Computed properties of Ni3Ag6Sn2Bi (P3m1)

This crystal was modelled from Ni3Cu6Sn2Bi (P3m1; itself made from Cu3Sn by substitution) by replacing Cu by Ag.

Method
r2SCAN: meta-GGA DFT, gave the structure
HSE06: hybrid DFT, relaxed for itself
PBEsol: plane-wave DFT, relaxed for itself

Computing times, on virtual CPUs of a shared AMD EPYC server
Method | k-points | One run
r2SCAN | 9×9×3 | 2.2 min on 1 CPU
PBEsol | 9×9×3 | 84 s on 1 CPU
r2SCAN (second run) | 9×9×3 | 79 s on 1 CPU
HSE03 | 9×9×3 | 91 s on 12 CPUs
HSE06 | 9×9×3 | 98 s on 12 CPUs
One run is the wall time to compute the 12-atom cell from scratch, at fixed geometry with those k-points, plus any analysis of its bands, orbitals and charges, which differs between methods.

An atom moved by 0.9 Å as the cell relaxed, so its bonds may not be those that it was built with. A machine-learned potential finds that this structure, once disturbed, distorts and gains at least 23 meV per atom. The properties listed below are for a state with no moment on Ni. HSE06 tends to make a metal's bands too wide and its moments too large, so a GGA is often nearer to measurement. The density of states is a broadened average over interpolated bands, and can be 20% or more from the value at the Fermi level itself.

Structure
The crystal is trigonal (P3m1). Its primitive cell in extended XYZ format, in Å:
12
Lattice="4.4682 0 0 -2.2341 3.8696 0 0 0 12.2056" pbc="T T T"
Ni 0 0 6.004
Ni 2.234 1.29 1.593
Ni 0 2.58 4.545
Ag 0 0 8.987
Ag 0 0 3.251
Ag 2.234 1.29 10.995
Ag 2.234 1.29 8.065
Ag 0 2.58 1.964
Ag 0 2.58 9.934
Sn 2.234 1.29 4.527
Sn 0 2.58 6.968
Bi 0 0 0.299

Stability
At 0 K, the machine-learned potential SevenNet-l3i5 finds it unstable, with imaginary vibration at the zone centre (down to 49i cm⁻¹). In r2SCAN it is unstable against its elements.

Properties
Property | Method and value
Formation energy (eV/atom) | r2SCAN gives 0.134, HSE06 gives 0.067, PBEsol gives 0.064
Volume per atom (Å³) | r2SCAN gives 17.59, HSE06 gives 17.47, PBEsol gives 17.01
Density of states within 0.4 eV of E_F (states/eV per atom) | r2SCAN gives 0.42, HSE06 gives 0.28, PBEsol gives 0.42

It has no band gap in r2SCAN. It has none in HSE03 or HSE06 either.